Relaxed structures from a DFT study of interstitial Pt in SiO2 (P3221)

They can include metastable forms and reference structures, such as a clean host or a free molecule. Learned potentials proposed many of the starting structures, and made any amorphous part.

A periodic cell (O48PtSi24, charge +1, atomic moments summing to 0.9 μB), relaxed in r2SCAN:
73
Lattice="-4.9196 -8.521 0 -9.8392 0 0 0 0 -10.8317" pbc="T T T"
Si -8.415 -6.029 -10.805
Si -6.393 -2.201 -10.817
O -11.979 -6.068 -10.241
O -6.993 -5.874 -10.112
O -9.692 -1.846 -10.012
O -5.005 -1.823 -9.979
O -2.412 -2.417 -9.917
O -4.59 -6.793 -9.651
O -9.491 -6.657 -9.722
O -7.301 -2.875 -9.698
Si -11.005 -6.55 -9.054
Si -6.025 -6.526 -8.97
Si -3.721 -2.284 -9.01
Si -8.644 -2.409 -8.933
O -11.434 -7.999 -8.494
O -6.659 -7.908 -8.436
O -4.12 -3.707 -8.399
O -9.164 -3.756 -8.245
O -8.35 -1.252 -7.856
O -3.586 -1.164 -7.866
O -11.01 -5.513 -7.828
O -5.908 -5.495 -7.737
Si -7.422 -0.071 -7.274
Si -4.965 -4.322 -7.158
Si -2.636 -0.008 -7.24
Si -10.134 -4.36 -7.114
O -13.254 -7.419 -6.647
O -8.476 -7.386 -6.575
O -11.108 -3.199 -6.565
O -5.877 -3.17 -6.504
O -3.931 -4.903 -6.063
O -6.458 -0.637 -6.111
O -1.67 -0.641 -6.115
O -9.239 -4.962 -5.92
Si -13.321 -6.329 -5.453
Si -10.999 -2.021 -5.457
Si -8.545 -6.309 -5.366
Si -5.973 -1.998 -5.397
O -9.469 -1.863 -4.981
O -7.057 -5.97 -4.833
O -11.896 -6.192 -4.714
O -4.533 -1.725 -4.72
O -4.571 -6.79 -4.358
O -7.013 -2.447 -4.247
O -2.059 -2.417 -4.174
O -9.435 -6.893 -4.141
Si -6.007 -6.481 -3.719
Si -8.524 -2.238 -3.727
Si -3.53 -2.21 -3.558
Si -10.902 -6.621 -3.514
O -6.541 -7.861 -3.086
O -9.025 -3.596 -3.014
O -4.041 -3.584 -2.901
O -11.405 -7.964 -2.757
O -8.598 -1.026 -2.659
O -5.908 -5.399 -2.523
O -10.83 -5.423 -2.424
O -3.447 -1.064 -2.391
Si -9.962 -4.195 -1.851
Si -7.348 -8.44 -1.844
Si -5.022 -4.261 -1.818
Si -7.667 -0.027 -1.814
O -13.459 -7.331 -1.221
O -8.274 -7.176 -1.194
O -6.03 -3.151 -1.213
O -10.922 -3.067 -1.22
O -1.421 -0.512 -0.733
O -4.159 -4.858 -0.592
O -8.988 -4.708 -0.644
O -7.062 -0.851 -0.546
Pt -4.369 -0.165 -0.121
Si -3.63 -6.265 -0.008
Si -1.192 -1.965 -0.044

A periodic cell (O48PtSi24), relaxed in r2SCAN:
73
Lattice="-4.9196 -8.521 0 -9.8392 0 0 0 0 -10.8317" pbc="T T T"
Si -8.468 -6.295 -10.794
O -9.46 -1.917 -10.324
O -4.549 -1.762 -10.302
O -11.838 -6.115 -10.214
O -6.984 -5.995 -10.242
O -4.485 -6.71 -9.719
O -2.093 -2.599 -9.735
O -9.408 -6.81 -9.58
O -6.996 -2.489 -9.648
Si -5.941 -6.45 -9.087
Si -8.492 -2.261 -9.077
Si -3.539 -2.24 -9.144
Si -10.885 -6.553 -8.978
O -6.375 -7.843 -8.436
O -4.147 -3.518 -8.385
O -11.411 -7.907 -8.265
O -8.994 -3.598 -8.332
O -3.335 -0.922 -8.171
O -8.523 -1.026 -8.04
O -10.866 -5.372 -7.876
O -5.919 -5.321 -7.948
Si -12.544 -8.472 -7.249
Si -7.34 -8.347 -7.248
Si -9.993 -4.192 -7.207
Si -5.083 -4.158 -7.217
O -13.444 -7.247 -6.713
O -8.162 -7.049 -6.723
O -10.982 -3.047 -6.642
O -6.213 -3.207 -6.532
Pt -4.115 -1.325 -6.369
O -1.421 -0.472 -6.125
O -9.132 -4.761 -5.962
O -4.158 -4.781 -6.041
O -6.987 -0.67 -5.942
Si -3.672 -6.212 -5.471
Si -1.199 -1.938 -5.46
Si -8.518 -6.152 -5.424
Si -6.288 -2.028 -5.404
O -12.058 -6.049 -4.79
O -9.607 -1.843 -4.731
O -7.167 -5.889 -4.588
O -4.854 -1.767 -4.556
O -9.594 -6.874 -4.444
O -4.697 -6.775 -4.356
O -2.237 -2.41 -4.297
O -7.175 -2.602 -4.194
Si -11.013 -6.63 -3.704
Si -6.09 -6.543 -3.583
Si -8.624 -2.34 -3.567
Si -3.65 -2.289 -3.549
O -11.537 -8.027 -3.083
O -6.629 -7.957 -3.013
O -4.112 -3.713 -2.98
O -9.08 -3.749 -2.942
O -10.883 -5.575 -2.48
O -8.544 -1.192 -2.423
O -3.561 -1.194 -2.376
O -5.883 -5.543 -2.332
Si -7.534 -0.062 -1.867
Si -10.017 -4.394 -1.809
Si -4.993 -4.33 -1.77
Si -2.583 -0.046 -1.796
O -13.295 -7.367 -1.22
O -10.982 -3.232 -1.236
O -8.408 -7.422 -1.12
O -5.971 -3.211 -1.145
O -6.587 -0.686 -0.715
O -1.603 -0.69 -0.686
O -9.098 -4.955 -0.605
O -3.958 -4.848 -0.641
Si -10.944 -2.1 -0.084
Si -13.301 -6.263 -0.039
Si -6.036 -2.037 -0.038

A periodic cell (O48PtSi24, charge -1, atomic moments summing to 0.8 μB), relaxed in r2SCAN:
73
Lattice="-4.9196 -8.521 0 -9.8392 0 0 0 0 -10.8317" pbc="T T T"
Si -5.926 -2.059 -10.804
Si -1.224 -1.931 -10.742
O -7.065 -6.057 -10.206
O -9.572 -1.536 -10.21
O -11.977 -5.917 -10.094
O -4.538 -2.01 -10.018
O -7.114 -2.396 -9.767
O -4.562 -6.801 -9.702
O -9.516 -6.734 -9.618
O -2.014 -2.621 -9.5
Si -6.035 -6.545 -9.067
Si -8.554 -2.136 -9.104
Si -10.96 -6.466 -8.964
Si -3.476 -2.382 -8.871
O -9.157 -3.521 -8.56
O -6.541 -7.898 -8.355
O -11.504 -7.849 -8.335
O -3.899 -3.774 -8.183
O -5.941 -5.384 -7.945
O -8.427 -1.113 -7.859
O -10.868 -5.363 -7.791
O -3.453 -1.184 -7.783
Si -9.881 -4.191 -7.285
Si -12.429 -8.497 -7.18
Si -5.027 -4.317 -7.162
Si -2.53 -0.005 -7.17
O -5.917 -3.059 -6.681
O -13.381 -7.384 -6.519
O -8.394 -7.399 -6.517
O -10.755 -3.125 -6.454
O -8.712 -4.787 -6.37
O -1.536 -0.621 -6.057
O -6.574 -0.617 -6.027
O -4.276 -4.96 -5.898
Si -8.366 -6.117 -5.51
Si -6.008 -2.017 -5.45
Si -3.733 -6.347 -5.286
Si -10.891 -1.971 -5.33
O -6.911 -5.84 -4.911
O -4.569 -1.771 -4.772
O -12.15 -6.042 -4.605
O -9.46 -1.686 -4.633
O -9.571 -6.274 -4.452
O -7.023 -2.618 -4.348
O -4.747 -6.966 -4.202
O -2.108 -2.478 -4.223
Si -6.252 -6.638 -3.578
Si -10.919 -6.348 -3.62
Si -3.583 -2.278 -3.581
Si -8.38 -2.245 -3.568
O -7.492 -7.725 -3.482
O -11.128 -7.811 -2.953
O -4.132 -3.696 -3.025
O -8.967 -3.545 -2.835
O -6.136 -5.349 -2.536
O -8.001 -1.129 -2.464
O -10.917 -5.258 -2.426
O -3.548 -1.248 -2.352
Si -7.58 -8.435 -1.921
Si -5.087 -4.332 -1.883
Si -12.002 -8.508 -1.804
Pt -5.358 -8.156 -1.669
Si -9.962 -4.164 -1.724
O -8.591 -7.341 -1.185
O -12.993 -7.425 -1.101
O -5.925 -3.167 -1.138
O -10.906 -3.019 -1.098
O -4.113 -5.001 -0.766
O -9.074 -4.839 -0.559
O -6.181 -0.608 -0.632
O -2.105 -0.649 -0.328
Si -13.365 -6.278 0
Si -8.543 -6.268 -0.003

A periodic cell (O48PtSi24, charge -1, atomic moments summing to 0.8 μB), relaxed in r2SCAN:
73
Lattice="-4.9196 -8.521 0 -9.8392 0 0 0 0 -10.8317" pbc="T T T"
Pt -14.482 -8.201 -10.742
Si -8.455 -6.295 -10.743
O -11.908 -5.965 -10.244
O -4.725 -1.722 -10.194
O -7.017 -5.973 -10.102
O -9.791 -2.152 -10.146
O -7.199 -2.453 -9.814
O -2.412 -2.831 -9.688
O -9.486 -6.748 -9.59
O -4.401 -6.158 -9.303
Si -8.606 -2.323 -9.058
Si -10.996 -6.489 -9.048
Si -5.956 -6.393 -8.951
Si -3.766 -2.269 -9.02
O -11.53 -7.872 -8.396
O -6.332 -7.882 -8.391
O -8.929 -3.686 -8.262
O -4.459 -3.435 -8.182
O -8.547 -1.12 -7.974
O -3.407 -1.054 -8.03
O -10.906 -5.392 -7.845
O -6.213 -5.387 -7.688
Si -7.382 -8.484 -7.331
Si -7.589 -0.004 -7.297
Si -9.955 -4.287 -7.169
Si -5.25 -4.265 -7.061
O -8.292 -7.277 -6.786
O -13.43 -7.42 -6.578
O -10.887 -3.111 -6.565
O -6.235 -3.261 -6.285
O -6.663 -0.684 -6.158
O -1.672 -0.619 -6.083
O -9.08 -4.903 -5.96
O -4.167 -4.903 -6.038
Si -8.487 -6.332 -5.502
Si -3.641 -6.298 -5.415
Si -1.156 -1.988 -5.41
Si -6.168 -1.968 -5.332
O -4.636 -1.77 -4.866
O -12.013 -6.075 -4.786
O -7.132 -6.107 -4.673
O -9.559 -1.727 -4.733
O -9.566 -7.068 -4.575
O -4.659 -6.815 -4.274
O -2.185 -2.467 -4.263
O -7.096 -2.28 -4.059
Si -10.91 -6.703 -3.772
Si -3.669 -2.24 -3.661
Si -6.07 -6.569 -3.544
Si -8.583 -2.063 -3.485
O -11.376 -8.11 -3.155
O -4.166 -3.617 -3
O -6.541 -7.956 -2.859
O -9.043 -3.427 -2.781
O -10.513 -5.576 -2.7
O -3.645 -1.068 -2.552
O -5.994 -5.397 -2.444
O -8.591 -0.844 -2.426
Si -12.395 -8.29 -1.871
Si -9.91 -4.391 -1.83
Si -5.071 -4.236 -1.796
Si -2.619 -0.103 -1.773
O -12.802 -6.745 -1.651
O -6.041 -3.053 -1.25
O -11.096 -3.526 -1.159
O -8.36 -7.483 -1.004
O -8.962 -4.957 -0.654
O -1.828 -1.03 -0.711
O -6.577 -0.515 -0.731
O -4.169 -4.779 -0.598
Si -13.417 -6.257 -0.084
Si -6.147 -1.927 -0.098
Si -11.223 -2.415 -0.011

A periodic cell (O48PtSi24, charge -2), relaxed in r2SCAN:
73
Lattice="-4.9196 -8.521 0 -9.8392 0 0 0 0 -10.8317" pbc="T T T"
Si -8.568 -6.202 -10.8
Si -6.351 -2.397 -10.823
Si -13.354 -6.256 -10.705
O -6.975 -5.992 -10.253
O -4.903 -2.19 -10.159
O -9.695 -1.652 -10.181
O -11.973 -5.881 -10.016
O -2.316 -2.461 -9.809
O -7.394 -2.774 -9.665
O -4.577 -6.768 -9.596
O -9.194 -5.881 -9.175
Si -10.714 -6.54 -9.111
Si -3.731 -2.33 -9.07
Si -6.08 -6.5 -9.048
Si -8.762 -2.227 -8.991
O -11.262 -7.953 -8.377
O -6.626 -7.878 -8.384
O -4.026 -3.676 -8.234
O -9.522 -3.352 -8.172
O -3.684 -1.098 -8.027
O -8.401 -1.035 -7.977
O -5.984 -5.401 -7.841
O -11.075 -5.565 -7.699
Si -12.328 -8.468 -7.323
Si -2.667 -0.067 -7.31
Si -5.057 -4.286 -7.154
Si -10.161 -4.401 -7.124
O -13.244 -7.267 -6.766
O -5.992 -3.108 -6.554
O -8.463 -7.531 -6.477
O -1.718 -0.874 -6.283
O -11.122 -3.476 -6.179
O -8.964 -4.948 -6.148
O -6.646 -0.617 -6.051
O -4.195 -4.896 -5.934
Si -13.391 -6.31 -5.492
Si -8.51 -6.309 -5.424
Si -1.244 -2.102 -5.36
Si -6.106 -1.98 -5.401
O -9.579 -1.787 -4.857
O -7.04 -6.087 -4.79
O -12.02 -6.054 -4.698
O -4.664 -1.726 -4.731
O -4.583 -7.058 -4.511
O -9.544 -6.728 -4.253
O -7.117 -2.471 -4.243
O -2.207 -2.28 -4.078
Si -5.947 -6.679 -3.746
Si -10.978 -6.518 -3.551
Si -8.599 -2.211 -3.647
Si -3.679 -2.029 -3.482
O -6.423 -8.074 -3.115
O -9.099 -3.581 -2.979
O -11.495 -7.926 -2.933
O -5.585 -5.516 -2.708
O -4.15 -3.354 -2.71
O -8.565 -1.02 -2.56
O -3.682 -0.772 -2.471
O -10.932 -5.348 -2.445
Si -7.493 -8.236 -1.87
Si -5.018 -4.351 -1.788
Si -9.999 -4.202 -1.772
Si -7.53 -0.04 -1.785
O -7.888 -6.721 -1.575
O -10.971 -3.005 -1.246
O -6.241 -3.521 -1.135
O -13.268 -7.421 -1.012
O -6.782 -1.02 -0.725
O -1.777 -0.499 -0.682
O -4.078 -4.928 -0.617
O -9.075 -4.709 -0.585
Pt -9.963 -7.916 -0.112
Si -1.275 -1.9 -0.079

A periodic cell (O48PtSi24, charge -2), relaxed in r2SCAN:
73
Lattice="-4.9196 -8.521 0 -9.8392 0 0 0 0 -10.8317" pbc="T T T"
Si -13.488 -6.331 -10.772
Si -10.846 -1.867 -10.679
O -7.093 -6.244 -10.35
O -12.009 -6.036 -10.184
O -4.559 -1.802 -10.179
O -9.445 -1.524 -9.972
O -9.554 -6.785 -9.68
O -7.027 -2.428 -9.673
O -4.629 -6.764 -9.565
O -2.074 -2.438 -9.602
Si -6.129 -6.417 -9.068
Si -10.999 -6.518 -9.019
Si -3.549 -2.211 -8.983
Si -8.43 -2.204 -8.927
O -9.052 -3.619 -8.465
O -11.553 -7.876 -8.373
O -6.156 -5.028 -8.278
O -4.011 -3.556 -8.241
O -6.615 -7.629 -8.132
O -10.885 -5.381 -7.875
O -3.516 -0.975 -7.95
O -8.356 -1.201 -7.682
Si -9.94 -4.219 -7.258
Si -5.228 -4.109 -7.293
Si -7.565 -8.442 -7.111
Si -7.398 -0.039 -7.111
O -6.179 -2.972 -6.726
O -10.857 -3.099 -6.567
O -13.287 -7.478 -6.421
O -8.591 -7.422 -6.395
O -4.612 -5.182 -6.253
O -8.926 -4.844 -6.174
O -6.321 -0.59 -6.092
O -1.693 -0.633 -6.032
Si -3.838 -6.285 -5.423
Si -10.994 -2.008 -5.359
Si -8.648 -6.197 -5.347
Si -5.815 -1.991 -5.317
O -4.3 -2.66 -5.245
O -9.513 -1.719 -4.771
O -12.321 -5.713 -4.747
O -7.247 -6.078 -4.586
O -7.081 -2.661 -4.427
O -9.839 -6.356 -4.28
O -4.771 -6.859 -4.236
O -2.076 -2.525 -4.177
Si -8.438 -2.277 -3.698
Si -11.278 -6.138 -3.607
Si -3.666 -2.326 -3.626
Si -6.186 -6.618 -3.5
Pt -5.096 -0.611 -3.499
O -4.141 -3.811 -2.976
O -9.007 -3.617 -2.979
O -6.663 -8.023 -2.888
O -11.73 -7.524 -2.903
O -8.319 -1.148 -2.527
O -11.147 -5.046 -2.439
O -6.052 -5.506 -2.339
O -2.993 -1.761 -2.03
Si -12.404 -8.513 -1.802
Si -5.071 -4.326 -1.801
Si -9.937 -4.188 -1.801
Si -2.549 -0.276 -1.703
O -8.577 -7.731 -1.121
O -6 -3.188 -1.11
O -13.434 -7.532 -1.017
O -9.049 -5.149 -0.857
O -10.555 -3.023 -0.915
O -6.506 -0.594 -0.656
O -4.171 -4.971 -0.609
O -1.49 -0.465 -0.463
Si -8.572 -6.482 -0.101
Si -6.006 -2.001 -0.021

A periodic cell (O48PtSi24, charge -1, atomic moments summing to 0.8 μB), relaxed in r2SCAN:
73
Lattice="-4.9196 -8.521 0 -9.8392 0 0 0 0 -10.8317" pbc="T T T"
Si -6.294 -2.347 -10.823
Si -13.362 -6.245 -10.735
Si -8.562 -6.14 -10.696
O -6.96 -6.046 -10.277
O -4.848 -2.107 -10.159
O -9.653 -1.662 -10.194
O -11.954 -5.861 -10.08
O -2.275 -2.492 -9.784
O -7.336 -2.765 -9.678
O -4.549 -6.758 -9.596
O -9.219 -5.859 -9.136
Si -3.695 -2.346 -9.052
Si -6.054 -6.529 -9.045
Si -10.778 -6.394 -9.037
Si -8.702 -2.207 -9.005
O -11.231 -7.863 -8.41
O -6.614 -7.906 -8.402
O -4.059 -3.707 -8.275
O -9.44 -3.33 -8.162
O -3.631 -1.135 -7.983
O -8.335 -0.987 -8.028
O -6.01 -5.42 -7.855
O -11.144 -5.421 -7.71
Si -12.28 -8.437 -7.335
Si -2.659 -0.043 -7.289
Si -5.078 -4.3 -7.172
Si -10.177 -4.301 -7.107
O -13.21 -7.274 -6.725
O -8.496 -7.464 -6.558
O -6.014 -3.122 -6.582
O -11.164 -3.34 -6.251
O -1.723 -0.739 -6.171
O -9.052 -4.917 -6.1
O -6.56 -0.602 -6.104
O -4.21 -4.905 -5.953
Si -13.406 -6.301 -5.464
Si -8.546 -6.296 -5.446
Si -6.077 -1.982 -5.437
Si -1.239 -2.029 -5.338
O -7.069 -6.077 -4.822
O -9.562 -1.776 -4.845
O -4.622 -1.768 -4.776
O -12.033 -6.036 -4.672
O -4.609 -7.009 -4.453
O -9.552 -6.776 -4.271
O -7.091 -2.437 -4.265
O -2.174 -2.308 -4.054
Si -6.014 -6.668 -3.746
Si -8.571 -2.226 -3.655
Si -10.973 -6.531 -3.555
Si -3.679 -2.147 -3.519
O -6.538 -8.051 -3.115
O -9.054 -3.605 -2.988
O -11.483 -7.932 -2.913
O -4.165 -3.523 -2.848
O -5.78 -5.566 -2.6
O -8.559 -1.057 -2.536
O -10.877 -5.389 -2.422
O -3.708 -0.959 -2.422
Si -7.543 -8.387 -1.881
Si -5.058 -4.38 -1.814
Si -9.958 -4.217 -1.784
Si -7.545 -0.047 -1.793
O -8.216 -6.982 -1.471
O -6.195 -3.435 -1.165
O -10.936 -3.045 -1.23
O -13.274 -7.415 -1.03
O -6.745 -0.947 -0.689
O -1.765 -0.55 -0.688
O -4.106 -4.927 -0.638
O -9.016 -4.718 -0.595
Pt -9.914 -7.925 -0.115
Si -1.24 -1.94 -0.064

A periodic cell (O108PtSi54, charge +2), relaxed in r2SCAN:
163
Lattice="7.3794 -4.2605 -10.8317 0 8.521 -10.8317 7.3794 4.2605 10.8317" pbc="T T T"
O 8.598 5.369 -17.272
O 5.664 3.695 -16.784
Si 6.178 2.283 -16.194
O 7.641 2.467 -15.542
O 7.656 6.081 -14.94
Si 8.661 1.912 -14.415
Si 6.166 6.235 -14.363
Si 11.127 6.172 -14.438
O 8.132 0.52 -13.798
O 5.666 4.803 -13.815
O 10.611 4.763 -13.848
O 8.785 2.992 -13.219
O 11.228 7.228 -13.221
O 6.207 7.337 -13.155
Si 4.837 4.012 -12.688
Si 7.347 -0.161 -12.573
Si 9.737 4.154 -12.633
O 8.817 5.304 -11.977
O 3.875 5.09 -11.949
O 6.422 0.895 -11.798
O 3.092 7.573 -11.655
O 5.846 3.433 -11.585
O 8.297 7.858 -11.597
O 8.447 -0.764 -11.519
O 10.726 3.576 -11.493
O 13.176 7.821 -11.507
Si 3.677 6.21 -10.89
Si 8.739 6.48 -10.885
Si 6.357 2.137 -10.773
O 5.096 6.922 -10.324
O 7.805 2.467 -10.152
O 10.129 6.725 -10.13
O 7.58 6.066 -9.821
O 2.772 5.847 -9.655
O 12.614 5.994 -9.672
O 7.826 -2.483 -9.587
O 5.346 1.774 -9.569
O 10.263 1.781 -9.593
Si 6.185 6.336 -9.114
Si 6.313 -2.286 -8.996
Si 3.837 1.99 -9.046
Si 8.793 1.982 -8.965
Si 11.178 6.252 -8.992
Si 1.385 6.351 -8.965
O 5.557 4.981 -8.542
O 8.22 9.148 -8.376
O 8.272 0.584 -8.343
O 10.66 4.877 -8.33
O 13.215 9.11 -8.332
O 1.674 7.719 -8.172
O 0.985 5.156 -8.004
O 6.238 7.486 -8.01
O 6.336 -1.123 -7.881
O 3.798 3.152 -7.917
O 11.272 7.405 -7.862
O 8.818 3.088 -7.79
O 3.443 9.627 -7.799
Si 4.726 4.308 -7.297
Si 7.21 8.554 -7.262
Si 7.263 0.014 -7.211
Si 9.697 4.291 -7.177
Si 12.198 8.546 -7.201
Si 2.343 8.674 -7.07
O 6.227 9.699 -6.703
O 11.271 9.749 -6.651
O 6.324 1.182 -6.621
O 11.271 1.353 -6.582
O 8.689 5.437 -6.645
O 3.823 5.453 -6.622
O 13.592 5.485 -6.577
O 5.717 3.692 -6.177
O 8.04 7.884 -6.056
O 3.283 -0.552 -6.007
O 8.133 -0.607 -5.996
O 10.598 3.775 -5.933
O 3.142 7.873 -5.939
Si 6.198 2.312 -5.477
Si 3.765 -1.981 -5.432
Si 1.232 2.249 -5.39
Si 3.718 6.478 -5.377
Si 8.611 6.502 -5.431
Si 8.62 -1.98 -5.313
Si 11.129 2.376 -5.332
O 7.617 2.571 -4.754
O 10.076 6.723 -4.786
O 5.176 -1.763 -4.687
O 10.113 -1.793 -4.74
O 2.65 2.559 -4.678
O 5.17 6.719 -4.727
O 12.571 2.566 -4.631
O 5.14 1.795 -4.357
O 10.078 10.222 -4.353
O 10.083 1.761 -4.271
O 2.718 5.892 -4.258
O 7.631 5.957 -4.272
O 12.556 5.952 -4.25
O 5.189 10.205 -4.301
Si 8.589 10.407 -3.774
Si 11.073 6.129 -3.66
Si 13.59 1.908 -3.562
Si 3.722 1.979 -3.628
Si 8.619 1.978 -3.636
Si 6.188 6.183 -3.594
O 8.053 0.556 -3.105
O 10.549 4.727 -3.063
O 8.063 9.04 -3.116
O 13.019 0.508 -3.013
O 3.191 0.553 -3.015
O 5.659 4.784 -2.974
O 8.621 11.523 -2.588
O 3.869 2.965 -2.351
O 8.712 2.982 -2.366
O 11.198 7.189 -2.444
O 6.291 7.257 -2.392
O 13.803 2.906 -2.305
Si 2.17 -0.132 -1.991
Si 7.272 -0.058 -1.844
Si 12.163 -0.119 -1.793
Si 9.705 4.137 -1.814
Si 4.759 4.186 -1.78
Si 7.252 8.43 -1.848
O 8.809 5.302 -1.158
O 1.341 0.921 -1.118
O 11.246 1.015 -1.111
O 6.45 1.132 -1.089
O 3.802 5.291 -1.115
O 6.36 9.563 -1.135
O 8.319 7.86 -0.772
O 10.716 3.547 -0.697
O 5.719 3.615 -0.585
Si 8.831 6.497 -0.076
Si 1.381 2.087 -0.012
Si 11.238 2.187 -0.001
Si 6.407 2.308 0.003
Si 3.844 6.462 0.01
Si 6.267 10.699 0.008
Pt 4.194 0.314 0.269
O 10.315 6.712 0.524
O 2.993 2.038 0.553
O 12.719 2.398 0.616
O 5.346 6.614 0.566
O 7.792 2.577 0.721
O 7.721 10.92 0.683
O 5.346 1.702 1.238
O 10.245 1.762 1.206
O 7.861 6.104 1.154
Si 6.4 6.389 1.764
Si 8.807 2.011 1.869
Si 3.898 2.186 1.978
O 10.673 4.883 2.44
O 3.949 3.635 2.57
O 6.025 5.126 2.692
O 6.398 7.695 2.697
O 8.835 3.116 3.036
Si 9.747 4.305 3.631
Si 4.86 4.519 3.605
Si 7.23 8.652 3.671
O 8.81 5.466 4.231
O 5.514 3.603 4.747
O 7.966 7.863 4.868
Si 6.124 2.24 5.345
O 7.615 2.463 5.917
O 7.628 5.87 6.558

A periodic cell (O108PtSi54), relaxed in r2SCAN:
163
Lattice="7.3794 -4.2605 -10.8317 0 8.521 -10.8317 7.3794 4.2605 10.8317" pbc="T T T"
Pt 7.805 4.58 -20.68
O 8.734 5.347 -17.429
O 5.685 3.645 -16.886
Si 6.225 2.263 -16.254
O 7.679 2.493 -15.6
O 7.678 6 -15.106
Si 6.229 6.248 -14.451
Si 11.107 6.259 -14.476
Si 8.681 1.985 -14.436
O 8.167 0.6 -13.797
O 5.714 4.858 -13.819
O 10.605 4.878 -13.811
O 8.743 3.108 -13.273
O 6.309 7.361 -13.281
O 11.139 7.403 -13.332
Si 4.772 4.258 -12.653
Si 7.238 -0.023 -12.624
Si 9.681 4.254 -12.639
O 6.299 1.142 -12.007
O 3.851 5.431 -12.038
O 8.757 5.407 -11.995
O 5.691 3.643 -11.476
O 10.622 3.635 -11.478
O 12.996 7.804 -11.522
O 3.236 7.939 -11.51
O 8.187 7.92 -11.495
O 8.14 -0.639 -11.447
Si 3.772 6.555 -10.883
Si 6.233 2.261 -10.844
Si 11.137 2.251 -10.827
Si 8.692 6.536 -10.842
Si 13.536 6.478 -10.813
O 7.694 2.518 -10.212
O 5.212 6.798 -10.207
O 10.151 6.762 -10.188
O 5.244 1.766 -9.663
O 10.137 1.761 -9.654
O 2.756 5.999 -9.745
O 7.677 6.052 -9.682
O 12.599 6.032 -9.591
O 7.751 -2.003 -9.351
Si 3.795 1.999 -9
Si 8.669 2.004 -9.03
Si 1.362 6.186 -8.989
Si 6.217 6.292 -9.045
Si 11.117 6.274 -8.989
Si 6.141 -2.106 -8.934
O 8.11 0.644 -8.38
O 5.686 4.907 -8.415
O 10.602 4.885 -8.364
O 3.287 9.101 -8.363
O 8.18 9.14 -8.374
O 12.919 9.329 -8.261
O 8.733 3.123 -7.864
O 6.287 7.399 -7.871
O 6.066 -0.966 -7.791
O 3.87 3.118 -7.832
O 11.174 7.4 -7.837
O 1.492 7.205 -7.742
Si 7.166 0.061 -7.206
Si 4.784 4.3 -7.221
Si 9.666 4.256 -7.206
Si 2.345 8.488 -7.204
Si 7.228 8.533 -7.216
Si 12.059 8.555 -7.142
O 11.194 1.141 -6.582
O 3.832 5.44 -6.591
O 8.731 5.404 -6.57
O 13.694 5.422 -6.607
O 6.301 9.684 -6.576
O 6.321 1.255 -6.547
O 11.071 9.61 -6.437
O 8.104 -0.657 -6.102
O 0.789 3.65 -6.054
O 3.223 -0.614 -6.033
O 10.606 3.638 -6.047
O 5.748 3.751 -6.044
O 3.288 7.943 -6.005
O 8.138 7.9 -6.04
Si 8.657 -2.026 -5.46
Si 1.315 2.261 -5.415
Si 11.147 2.257 -5.413
Si 6.277 2.373 -5.395
Si 3.779 6.533 -5.395
Si 8.678 6.521 -5.405
Si 3.727 -1.98 -5.347
O 5.217 -1.768 -4.773
O 10.121 -1.777 -4.828
O 2.776 2.487 -4.773
O 12.614 2.495 -4.79
O 7.747 2.585 -4.772
O 5.241 6.74 -4.751
O 10.146 6.761 -4.783
O 12.598 6.002 -4.269
O 10.169 1.758 -4.225
O 5.286 1.868 -4.232
O 2.766 6.021 -4.245
O 7.703 6.01 -4.221
O 5.205 10.287 -4.248
O 10.134 10.355 -4.142
Si 3.803 1.992 -3.622
Si 8.704 2.015 -3.6
Si 13.609 1.991 -3.616
Si 6.237 6.231 -3.587
Si 11.145 6.252 -3.618
Si 8.654 10.578 -3.556
O 3.383 0.526 -3.078
O 8.139 0.63 -3.001
O 13.07 0.608 -2.975
O 10.612 4.874 -2.974
O 5.706 4.854 -2.946
O 8.139 9.192 -2.914
O 13.67 3.108 -2.454
O 11.211 7.372 -2.454
O 3.834 3.086 -2.432
O 8.761 3.105 -2.409
O 6.313 7.352 -2.422
O 8.71 11.73 -2.422
Si 2.374 0.07 -1.89
Si 7.23 0.004 -1.819
Si 12.101 -0.009 -1.839
Si 4.76 4.233 -1.786
Si 9.692 4.264 -1.793
Si 7.242 8.492 -1.774
O 1.608 1.416 -1.467
O 6.291 1.136 -1.159
O 11.212 1.148 -1.158
O 3.828 5.388 -1.155
O 8.761 5.408 -1.145
O 6.285 9.587 -1.08
O 5.697 3.631 -0.615
O 10.631 3.657 -0.63
O 8.197 7.899 -0.619
Si 1.35 2.211 -0.033
Si 6.237 2.248 0.015
Si 11.158 2.273 0.001
Si 8.701 6.513 0.032
O 2.822 2.48 0.619
O 7.71 2.488 0.63
O 12.628 2.538 0.612
O 5.22 6.752 0.647
O 10.154 6.759 0.68
O 7.66 11.041 0.696
O 5.265 1.742 1.202
O 10.173 1.77 1.181
O 7.681 6.016 1.183
Si 3.783 1.973 1.808
Si 8.703 1.999 1.808
Si 6.214 6.241 1.815
O 5.687 4.857 2.447
O 8.141 9.065 2.391
O 10.65 4.875 2.466
O 3.825 3.091 2.981
O 8.757 3.125 2.967
O 6.271 7.353 2.991
Si 4.747 4.248 3.614
Si 9.694 4.265 3.616
Si 7.218 8.498 3.611
O 8.758 5.422 4.234
O 5.687 3.654 4.789
Si 6.215 2.272 5.427
O 7.668 2.515 6.082
O 7.682 6.004 6.562
